Relaxed structures: SrLaAuSTe2

In SrLaAuSTe2, every La atom was replaced by Y or Lu. Each began in the structure of SrLaAuSTe2, and the atoms and the lattice relaxed within its symmetry.

SrYAuSTe2 (Cmcm), relaxed in PBEsol:
{"group": "Cmcm", "cell": {"a": 4.236, "b": 14.319, "c": 10.428}, "sites": [["Au", "4c", 0, 0.4805, 0.25], ["S", "4c", 0, 0.0762, 0.25], ["Sr", "4c", 0, 0.2736, 0.75], ["Te", "8f", 0, 0.3496, 0.058], ["Y", "4a", 0, 0, 0]]}

SrLuAuSTe2 (Cmcm), relaxed in PBEsol:
{"group": "Cmcm", "cell": {"a": 4.208, "b": 14.264, "c": 10.337}, "sites": [["Au", "4c", 0, 0.4809, 0.25], ["Lu", "4a", 0, 0, 0], ["S", "4c", 0, 0.0763, 0.25], ["Sr", "4c", 0, 0.2713, 0.75], ["Te", "8f", 0, 0.3518, 0.0544]]}

SrYAuSTe2 (Cmcm), held on the lattice of SrLaAuSTe2, relaxed in r2SCAN:
{"group": "Cmcm", "cell": {"a": 4.415, "b": 14.658, "c": 10.916}, "sites": [["Au", "4c", 0, 0.4791, 0.25], ["S", "4c", 0, 0.0736, 0.25], ["Sr", "4c", 0, 0.2768, 0.75], ["Te", "8f", 0, 0.3548, 0.0586], ["Y", "4a", 0, 0, 0]]}

SrYAuSTe2 (Cmcm), held on the lattice of SrLaAuSTe2, relaxed in PBEsol:
{"group": "Cmcm", "cell": {"a": 4.329, "b": 14.395, "c": 10.75}, "sites": [["Au", "4c", 0, 0.4802, 0.25], ["S", "4c", 0, 0.0738, 0.25], ["Sr", "4c", 0, 0.2757, 0.75], ["Te", "8f", 0, 0.3519, 0.0589], ["Y", "4a", 0, 0, 0]]}
